Relaxed structures: Mo2GaC

Biaxial strain was applied to Mo2GaC in the (11-20) plane. Positive strain is tensile. Indices refer to the conventional cell of the ordered crystal (P63/mmc). The atoms and the rest of the lattice relaxed, so that the only stress is the imposed one.

Mo2GaC (P63/mmc), -1.2% biaxial strain in the (11-20) plane, relaxed in r2SCAN (VASP):
{"group": "Cmcm", "cell": {"a": 3.099, "b": 5.242, "c": 12.914}, "sites": [["C", "4a", 0, 0, 0], ["Ga", "4c", 0, 0.33, 0.25], ["Mo", "8f", 0, 0.3341, 0.5894]]}

Mo2GaC (P63/mmc), -1.2% biaxial strain in the (11-20) plane, relaxed in PBEsol (VASP):
{"group": "Cmcm", "cell": {"a": 3.07, "b": 5.195, "c": 12.912}, "sites": [["C", "4a", 0, 0, 0], ["Ga", "4c", 0, 0.3297, 0.25], ["Mo", "8f", 0, 0.3344, 0.5894]]}

Mo2GaC (P63/mmc), -2.4% biaxial strain in the (11-20) plane, relaxed in r2SCAN (VASP):
{"group": "Cmcm", "cell": {"a": 3.14, "b": 5.178, "c": 12.757}, "sites": [["C", "4a", 0, 0, 0], ["Ga", "4c", 0, 0.3247, 0.25], ["Mo", "8f", 0, 0.335, 0.5899]]}

Mo2GaC (P63/mmc), -2.4% biaxial strain in the (11-20) plane, relaxed in PBEsol (VASP):
{"group": "Cmcm", "cell": {"a": 3.109, "b": 5.131, "c": 12.756}, "sites": [["C", "4a", 0, 0, 0], ["Ga", "4c", 0, 0.3246, 0.25], ["Mo", "8f", 0, 0.3355, 0.5898]]}

Mo2GaC (P63/mmc), -3.6% biaxial strain in the (11-20) plane, relaxed in r2SCAN (VASP):
{"group": "Cmcm", "cell": {"a": 3.192, "b": 5.115, "c": 12.6}, "sites": [["C", "4a", 0, 0, 0], ["Ga", "4c", 0, 0.3193, 0.25], ["Mo", "8f", 0, 0.3359, 0.5902]]}

Mo2GaC (P63/mmc), -3.6% biaxial strain in the (11-20) plane, relaxed in PBEsol (VASP):
{"group": "Cmcm", "cell": {"a": 3.158, "b": 5.068, "c": 12.599}, "sites": [["C", "4a", 0, 0, 0], ["Ga", "4c", 0, 0.3183, 0.25], ["Mo", "8f", 0, 0.3367, 0.5902]]}

Mo2GaC (P63/mmc), -3.6% biaxial strain in the (11-20) plane, other dimensions held, relaxed in r2SCAN (VASP):
{"group": "Cmcm", "cell": {"a": 3.063, "b": 5.115, "c": 12.6}, "sites": [["C", "4a", 0, 0, 0], ["Ga", "4c", 0, 0.326, 0.25], ["Mo", "8f", 0, 0.3352, 0.5918]]}

Mo2GaC (P63/mmc), -3.6% biaxial strain in the (11-20) plane, other dimensions held, relaxed in PBEsol (VASP):
{"group": "Cmcm", "cell": {"a": 3.036, "b": 5.068, "c": 12.599}, "sites": [["C", "4a", 0, 0, 0], ["Ga", "4c", 0, 0.3251, 0.25], ["Mo", "8f", 0, 0.3357, 0.5917]]}
